Computed properties of ZrWGe2Si2 (P4mm)

ZrWGe2Si2 was modelled from NbWGe2Si2 (P4mm; itself made from WSi2 by substitution) by replacing Nb by Zr.

Our DFT code relaxed the cell in r2SCAN, with our DFT code's soft PAW datasets, plane waves to 500 eV, Gaussian smearing of 0.1 eV. A copy was also relaxed with PBEsol (our DFT code).

Computing times, on virtual CPUs of a shared AMD EPYC server
Method | k-points | One run
r2SCAN (our DFT code) | 11×11×5 | 59 s on 1 CPU
PBEsol (our DFT code) | 11×11×5 | 36 s on 1 CPU
revTPSS (VASP) | 11×11×5 | not given
MS-PBEl (VASP) | 11×11×5 | not given
HSE06 (our DFT code) | 9×9×4 | 72 s on 4 CPUs
HSE03+SOC (our DFT code) | 9×9×4 | 2.7 min on 12 CPUs
One run is the wall time to compute the 6-atom cell from scratch, at fixed geometry with those k-points, plus any analysis of its bands, orbitals and charges, which differs between methods.

The plasma energy is the unscreened one, from the bands' slopes on the Fermi surface, which was sampled on a fine grid of its own, and not on the k-mesh. It is not the plasmon's energy, which is shifted by transitions between bands. Among metals that have been measured, Drude fits to optical data mostly come within 10% of such values for simple and noble metals. They are up to about 40% lower for transition metals and their compounds, and lower still for strongly correlated ones. The mean over directions is a root mean square. Spin-orbit coupling can matter with W: in tests on metals with 5d elements, it lowered the plasma energy by 5% typically and 17% at most. The resistivity is only the part that phonons cause in a perfect, ordered crystal, by the Boltzmann equation with harmonic phonons and no thermal expansion. In tests, half of 74 compounds measured 1.1 to 2 times r2SCAN's value, or 1.2 to 2.1 times PBEsol's, in part from their defects. A quarter measured more, carbides often several times as much, and a few about a third less than was computed. Spin-orbit coupling is left out, and can matter with W: in tests with Ta, W, Re, Ir and Pt, leaving it out put the resistivity 4 to 36% low. The mean over directions is the inverse of the mean conductivity, and is near a polycrystal's value.

The crystal is tetragonal (P4mm). Its primitive cell in JSON:
{"lattice_angstrom": [[3.293, 0.0, 0.0], [0.0, 3.293, 0.0], [0.0, 0.0, 8.6752]], "species": ["Si", "Si", "Ge", "Ge", "Zr", "W"], "fractional": [[0.0, 0.0, 0.3402], [0.5, 0.5, 0.1984], [0.0, 0.0, 0.6476], [0.5, 0.5, 0.8135], [0.0, 0.0, 0.0083], [0.5, 0.5, 0.4919]]}

At 0 K, r2SCAN finds no imaginary vibration in a supercell of 192 atoms.

Method | Formation energy (eV/atom) | Volume per atom (Å³) | Resistivity from phonons at 300 K (mean over directions), in μΩ cm | Drude plasma energy (mean over directions), in eV
r2SCAN | −0.209 | 15.68 | 21.4 | 4.84
PBEsol | −0.357 | 15.45 | 24.2 | 4.62

It has no band gap in r2SCAN. It has none in HSE06 or HSE03+SOC either.